Relaxed structures: Be12Ti

One point defect at a time was put into Be12Ti: Be vacancy (14-fold site); Ti vacancy. The perfect cell has 52 atoms. Its lattice was held, and the atoms relaxed.

Be12Ti (I4/mmm), relaxed in PBE (VASP):
{"group": "I4/mmm", "cell": {"a": 7.316, "c": 4.165}, "sites": [["Be", "8f", 0.25, 0.25, 0.25], ["Be", "8i", 0, 0.3511, 0], ["Be", "8j", 0, 0.2175, 0.5], ["Ti", "2a", 0, 0, 0]]}

A neutral Be vacancy (14-fold site) in Be12Ti (I4/mmm), 52-atom cell, relaxed in r2SCAN (VASP):
{"group": "Fmm2", "cell": {"a": 8.325, "b": 14.634, "c": 14.634}, "sites": [["Be", "4a", 0, 0, 0.3179], ["Be", "4a", 0, 0, 0.6758], ["Be", "4a", 0, 0, 0.8235], ["Be", "8b", 0.25, 0.25, 0.0744], ["Be", "8b", 0.25, 0.25, 0.4258], ["Be", "8c", 0, 0.1432, 0.7505], ["Be", "8c", 0, 0.1476, 0.2506], ["Be", "8c", 0, 0.175, 0.0006], ["Be", "8c", 0, 0.1761, 0.4996], ["Be", "8c", 0, 0.249, 0.1413], ["Be", "8c", 0, 0.25, 0.3593], ["Be", "8d", 0.2478, 0, 0.6098], ["Be", "8d", 0.2497, 0, 0.389], ["Be", "16e", 0.1248, 0.1252, 0.8758], ["Be", "16e", 0.1254, 0.1246, 0.3735], ["Be", "16e", 0.1256, 0.1251, 0.6251], ["Be", "16e", 0.1263, 0.1251, 0.1264], ["Be", "16e", 0.2444, 0.0746, 0.7503], ["Be", "16e", 0.2497, 0.1078, 0.0005], ["Ti", "4a", 0, 0, 0.5002], ["Ti", "4a", 0, 0, 0.9987], ["Ti", "8b", 0.25, 0.25, 0.25]]}

A neutral Be vacancy (14-fold site) in Be12Ti (I4/mmm), 52-atom cell, relaxed in PBE (VASP):
{"group": "Fmm2", "cell": {"a": 8.33, "b": 14.633, "c": 14.633}, "sites": [["Be", "4a", 0, 0, 0.1763], ["Be", "4a", 0, 0, 0.3242], ["Be", "4a", 0, 0, 0.6823], ["Be", "8b", 0.25, 0.25, 0.0743], ["Be", "8b", 0.25, 0.25, 0.4255], ["Be", "8c", 0, 0.143, 0.2495], ["Be", "8c", 0, 0.1473, 0.7494], ["Be", "8c", 0, 0.1749, 0.9994], ["Be", "8c", 0, 0.176, 0.5004], ["Be", "8c", 0, 0.249, 0.8588], ["Be", "8c", 0, 0.2499, 0.6405], ["Be", "8d", 0.2477, 0, 0.39], ["Be", "8d", 0.2498, 0, 0.6112], ["Be", "16e", 0.1249, 0.1252, 0.1242], ["Be", "16e", 0.1254, 0.1246, 0.6265], ["Be", "16e", 0.1257, 0.1251, 0.3749], ["Be", "16e", 0.1263, 0.1251, 0.8736], ["Be", "16e", 0.2448, 0.0746, 0.2497], ["Be", "16e", 0.2498, 0.108, 0.9995], ["Ti", "4a", 0, 0, 0.0013], ["Ti", "4a", 0, 0, 0.4998], ["Ti", "8b", 0.25, 0.25, 0.25]]}

A neutral Ti vacancy in Be12Ti (I4/mmm), 52-atom cell, relaxed in r2SCAN (VASP):
{"group": "I4/mmm", "cell": {"a": 10.348, "c": 8.325}, "sites": [["Be", "8h", 0.1744, 0.1744, 0.5], ["Be", "8h", 0.1748, 0.1748, 0], ["Be", "16k", 0.176, 0.324, 0.25], ["Be", "16l", 0.1094, 0.3905, 0.5], ["Be", "16m", 0.1068, 0.1068, 0.2498], ["Be", "16n", 0, 0.2484, 0.3739], ["Be", "16n", 0, 0.2546, 0.1256], ["Ti", "2b", 0, 0, 0.5], ["Ti", "4d", 0, 0.5, 0.25]]}

A neutral Ti vacancy in Be12Ti (I4/mmm), 52-atom cell, relaxed in PBE (VASP):
{"group": "I4/mmm", "cell": {"a": 10.347, "c": 8.33}, "sites": [["Be", "8h", 0.1744, 0.1744, 0.5], ["Be", "8h", 0.1745, 0.1745, 0], ["Be", "16k", 0.1759, 0.3241, 0.25], ["Be", "16l", 0.1097, 0.3903, 0.5], ["Be", "16m", 0.1068, 0.1068, 0.2497], ["Be", "16n", 0, 0.2483, 0.374], ["Be", "16n", 0, 0.2545, 0.1256], ["Ti", "2b", 0, 0, 0.5], ["Ti", "4d", 0, 0.5, 0.25]]}
